Relaxed structures: Ca2PdAu3In2

Biaxial strain was applied to Ca2PdAu3In2 in the (0001) plane. Positive strain is tensile. The atoms and the rest of the lattice relaxed, so that the only stress is the imposed one.

Ca2PdAu3In2 (P3m1), -1% biaxial strain in the (0001) plane, relaxed in r2SCAN:
{"group": "P3m1", "cell": {"a": 4.646, "c": 9.231}, "sites": [["Au", "1a", 0, 0, 0.6516], ["Au", "1b", "1/3", "2/3", 0.1656], ["Au", "1b", "1/3", "2/3", 0.8438], ["Ca", "1a", 0, 0, 0.0007], ["Ca", "1b", "1/3", "2/3", 0.4975], ["In", "1c", "2/3", "1/3", 0.2629], ["In", "1c", "2/3", "1/3", 0.7467], ["Pd", "1a", 0, 0, 0.3293]]}

Ca2PdAu3In2 (P3m1), -1% biaxial strain in the (0001) plane, relaxed in PBEsol:
{"group": "P3m1", "cell": {"a": 4.618, "c": 9.09}, "sites": [["Au", "1a", 0, 0, 0.6527], ["Au", "1b", "1/3", "2/3", 0.1647], ["Au", "1b", "1/3", "2/3", 0.8428], ["Ca", "1a", 0, 0, 0.0008], ["Ca", "1b", "1/3", "2/3", 0.4974], ["In", "1c", "2/3", "1/3", 0.2636], ["In", "1c", "2/3", "1/3", 0.7461], ["Pd", "1a", 0, 0, 0.3301]]}

Ca2PdAu3In2 (P3m1), +1% biaxial strain in the (0001) plane, relaxed in r2SCAN:
{"group": "P3m1", "cell": {"a": 4.74, "c": 9.06}, "sites": [["Au", "1a", 0, 0, 0.6515], ["Au", "1b", "1/3", "2/3", 0.1671], ["Au", "1b", "1/3", "2/3", 0.8438], ["Ca", "1a", 0, 0, 0.9995], ["Ca", "1b", "1/3", "2/3", 0.4993], ["In", "1c", "2/3", "1/3", 0.264], ["In", "1c", "2/3", "1/3", 0.7461], ["Pd", "1a", 0, 0, 0.327]]}

Ca2PdAu3In2 (P3m1), +1% biaxial strain in the (0001) plane, relaxed in PBEsol:
{"group": "P3m1", "cell": {"a": 4.711, "c": 8.93}, "sites": [["Au", "1a", 0, 0, 0.6528], ["Au", "1b", "1/3", "2/3", 0.1661], ["Au", "1b", "1/3", "2/3", 0.8426], ["Ca", "1a", 0, 0, 0.9998], ["Ca", "1b", "1/3", "2/3", 0.499], ["In", "1c", "2/3", "1/3", 0.2646], ["In", "1c", "2/3", "1/3", 0.7455], ["Pd", "1a", 0, 0, 0.3278]]}

Ca2PdAu3In2 (P3m1), +2% biaxial strain in the (0001) plane, relaxed in r2SCAN:
{"group": "P3m1", "cell": {"a": 4.787, "c": 8.985}, "sites": [["Au", "1a", 0, 0, 0.6512], ["Au", "1b", "1/3", "2/3", 0.1678], ["Au", "1b", "1/3", "2/3", 0.8441], ["Ca", "1a", 0, 0, 0.9989], ["Ca", "1b", "1/3", "2/3", 0.5002], ["In", "1c", "2/3", "1/3", 0.2646], ["In", "1c", "2/3", "1/3", 0.7456], ["Pd", "1a", 0, 0, 0.3259]]}

Ca2PdAu3In2 (P3m1), +2% biaxial strain in the (0001) plane, relaxed in PBEsol:
{"group": "P3m1", "cell": {"a": 4.758, "c": 8.861}, "sites": [["Au", "1a", 0, 0, 0.6527], ["Au", "1b", "1/3", "2/3", 0.1668], ["Au", "1b", "1/3", "2/3", 0.8426], ["Ca", "1a", 0, 0, 0.9993], ["Ca", "1b", "1/3", "2/3", 0.4997], ["In", "1c", "2/3", "1/3", 0.2653], ["In", "1c", "2/3", "1/3", 0.7449], ["Pd", "1a", 0, 0, 0.3269]]}

Ca2PdAu3In2 (P3m1), +2% biaxial strain in the (0001) plane, other dimensions held, relaxed in r2SCAN:
{"group": "P3m1", "cell": {"a": 4.787, "c": 9.143}, "sites": [["Au", "1a", 0, 0, 0.6507], ["Au", "1b", "1/3", "2/3", 0.1684], ["Au", "1b", "1/3", "2/3", 0.8446], ["Ca", "1a", 0, 0, 0.9991], ["Ca", "1b", "1/3", "2/3", 0.4998], ["In", "1c", "2/3", "1/3", 0.2642], ["In", "1c", "2/3", "1/3", 0.746], ["Pd", "1a", 0, 0, 0.3253]]}

Ca2PdAu3In2 (P3m1), +2% biaxial strain in the (0001) plane, other dimensions held, relaxed in PBEsol:
{"group": "P3m1", "cell": {"a": 4.758, "c": 9.007}, "sites": [["Au", "1a", 0, 0, 0.6523], ["Au", "1b", "1/3", "2/3", 0.1671], ["Au", "1b", "1/3", "2/3", 0.8431], ["Ca", "1a", 0, 0, 0.9994], ["Ca", "1b", "1/3", "2/3", 0.4994], ["In", "1c", "2/3", "1/3", 0.2649], ["In", "1c", "2/3", "1/3", 0.7454], ["Pd", "1a", 0, 0, 0.3266]]}
